Relaxed structures: GaBPAs

One point defect at a time was put into GaBPAs: P-on-B antisite; As-on-B antisite; Ga interstitial. The perfect cell has 36 atoms. Its lattice was held, and the atoms relaxed.

GaBPAs (P3m1), relaxed in PBEsol (VASP):
{"group": "P3m1", "cell": {"a": 3.558, "c": 6.075}, "sites": [["As", "1b", "1/3", "2/3", 0.3382], ["B", "1b", "1/3", "2/3", 0.9955], ["Ga", "1a", 0, 0, 0.5165], ["P", "1a", 0, 0, 0.8999]]}

A neutral P-on-B antisite in GaBPAs (P3m1), 36-atom cell, relaxed in r2SCAN (VASP):
{"group": "R3m", "cell": {"a": 10.748, "c": 18.225}, "sites": [["As", "3a", 0, 0, 0.1017], ["As", "3a", 0, 0, 0.4433], ["As", "3a", 0, 0, 0.773], ["As", "18c", 0.001, 0.3342, 0.1094], ["B", "3a", 0, 0, 0.2192], ["B", "3a", 0, 0, 0.5584], ["B", "18c", 0.0042, 0.3264, 0.2231], ["Ga", "9b", 0.1045, 0.5523, 0.716], ["Ga", "9b", 0.1071, 0.5535, 0.3849], ["Ga", "9b", 0.1105, 0.221, 0.3839], ["P", "3a", 0, 0, 0.9001], ["P", "9b", 0.0718, 0.5359, 0.5901], ["P", "9b", 0.1109, 0.2218, 0.5902], ["P", "9b", 0.1111, 0.2222, 0.2546]]}

A neutral P-on-B antisite in GaBPAs (P3m1), 36-atom cell, relaxed in PBEsol (VASP):
{"group": "R3m", "cell": {"a": 10.674, "c": 18.226}, "sites": [["As", "3a", 0, 0, 0.1078], ["As", "3a", 0, 0, 0.4358], ["As", "3a", 0, 0, 0.7773], ["As", "18c", 0.0005, 0.3326, 0.7768], ["B", "3a", 0, 0, 0.5529], ["B", "3a", 0, 0, 0.8921], ["B", "18c", 0.0048, 0.3279, 0.557], ["Ga", "9b", 0.1041, 0.552, 0.0488], ["Ga", "9b", 0.108, 0.554, 0.7172], ["Ga", "9b", 0.1103, 0.2207, 0.716], ["P", "3a", 0, 0, 0.2353], ["P", "9b", 0.0713, 0.5357, 0.9233], ["P", "9b", 0.1109, 0.2219, 0.9229], ["P", "9b", 0.1109, 0.2219, 0.5873]]}

A neutral As-on-B antisite in GaBPAs (P3m1), 36-atom cell, relaxed in r2SCAN (VASP):
{"group": "R3m", "cell": {"a": 10.748, "c": 18.225}, "sites": [["As", "3a", 0, 0, 0.1014], ["As", "3a", 0, 0, 0.4431], ["As", "3a", 0, 0, 0.7673], ["As", "3a", 0, 0, 0.9002], ["As", "18c", 0.0004, 0.3344, 0.1098], ["B", "3a", 0, 0, 0.2191], ["B", "3a", 0, 0, 0.5583], ["B", "18c", 0.0046, 0.3264, 0.2233], ["Ga", "9b", 0.1031, 0.5515, 0.717], ["Ga", "9b", 0.105, 0.5525, 0.3837], ["Ga", "9b", 0.1106, 0.2212, 0.3839], ["P", "9b", 0.0656, 0.5328, 0.5918], ["P", "9b", 0.1104, 0.5552, 0.9213], ["P", "9b", 0.1105, 0.5553, 0.2563]]}

A neutral As-on-B antisite in GaBPAs (P3m1), 36-atom cell, relaxed in PBEsol (VASP):
{"group": "R3m", "cell": {"a": 10.674, "c": 18.226}, "sites": [["As", "3a", 0, 0, 0.1012], ["As", "3a", 0, 0, 0.2347], ["As", "3a", 0, 0, 0.4354], ["As", "3a", 0, 0, 0.7775], ["As", "18c", 0.0001, 0.3351, 0.4438], ["B", "3a", 0, 0, 0.5526], ["B", "3a", 0, 0, 0.8923], ["B", "18c", 0.0052, 0.3281, 0.5571], ["Ga", "9b", 0.1024, 0.5512, 0.0501], ["Ga", "9b", 0.105, 0.5525, 0.716], ["Ga", "9b", 0.1102, 0.2204, 0.7159], ["P", "9b", 0.0646, 0.5323, 0.9253], ["P", "9b", 0.1105, 0.5553, 0.589], ["P", "9b", 0.1108, 0.5554, 0.2538]]}

A neutral Ga interstitial in GaBPAs (P3m1), 36-atom cell, relaxed in r2SCAN (VASP):
37
Lattice="0 -6.2055 -6.0752 5.3741 3.1028 -6.0752 5.3741 -3.1028 6.0752" pbc="T T T"
Ga 5.539 -3.141 -9.172
P 5.915 -1.935 -7.279
Ga 4.651 -3.505 -6.367
B 1.804 -5.185 -6.159
B 7.485 -1.869 -6.195
B 8.931 -5.185 -6.068
B 5.426 1.027 -6.057
B 5.312 -5.441 -6.05
B 3.169 -2.034 -6.023
As 1.904 -5.14 -4.138
As 7.16 -2.126 -4.113
As 5.402 -5.259 -3.99
As 9.017 -5.205 -3.995
As 3.447 -2.088 -3.992
As 5.425 0.943 -3.988
Ga 5.332 -3.115 -3.009
Ga 3.592 -6.225 -2.913
Ga 7.217 -6.209 -2.903
Ga 8.912 -3.133 -2.909
Ga 7.219 -0.114 -2.923
Ga 3.608 -0.034 -2.916
Ga 1.7 -3.171 -2.85
P 3.646 -6.171 -0.604
P 7.013 -6.169 -0.592
P 5.38 -3.096 -0.621
P 8.867 -3.141 -0.58
P 3.617 -0.105 -0.595
P 7.133 -0.053 -0.589
P 1.992 -2.959 -0.55
B 5.32 -5.216 -0.03
B 7.174 -2.079 -0.013
B 3.634 -2.025 0.014
As 5.334 -5.202 2.075
As 3.61 -2.09 2.106
As 7.184 -2.081 2.093
Ga 5.403 -3.139 3.157
P 5.37 -3.13 5.484

A neutral Ga interstitial in GaBPAs (P3m1), 36-atom cell, relaxed in PBEsol (VASP):
37
Lattice="0 -6.1627 -6.0754 5.337 3.0813 -6.0754 5.337 -3.0813 6.0754" pbc="T T T"
Ga 5.53 -3.195 -9.161
P 5.862 -1.878 -7.335
Ga 4.629 -3.472 -6.357
B 1.802 -5.138 -6.177
B 7.413 -1.847 -6.214
B 5.3 -5.398 -6.056
B 8.879 -5.144 -6.083
B 5.392 1.012 -6.074
B 3.162 -2.002 -6.015
As 1.884 -5.095 -4.155
As 7.092 -2.159 -4.145
As 5.368 -5.223 -3.995
As 9.005 -5.185 -4.013
As 3.377 -2.077 -3.979
As 5.396 0.87 -4.009
Ga 5.259 -3.087 -2.989
Ga 3.555 -6.175 -2.901
Ga 7.193 -6.139 -2.89
Ga 8.845 -3.129 -2.9
Ga 7.187 -0.166 -2.913
Ga 3.566 -0.033 -2.892
Ga 1.632 -3.16 -2.823
P 3.612 -6.13 -0.6
P 6.973 -6.122 -0.586
P 5.346 -3.072 -0.608
P 8.822 -3.115 -0.57
P 3.594 -0.087 -0.582
P 7.098 -0.055 -0.582
P 1.969 -2.913 -0.532
B 5.281 -5.162 -0.044
B 7.131 -2.061 -0.015
B 3.62 -2.001 0.021
As 5.276 -5.146 2.055
As 3.578 -2.074 2.103
As 7.133 -2.045 2.084
Ga 5.37 -3.104 3.176
P 5.337 -3.102 5.496
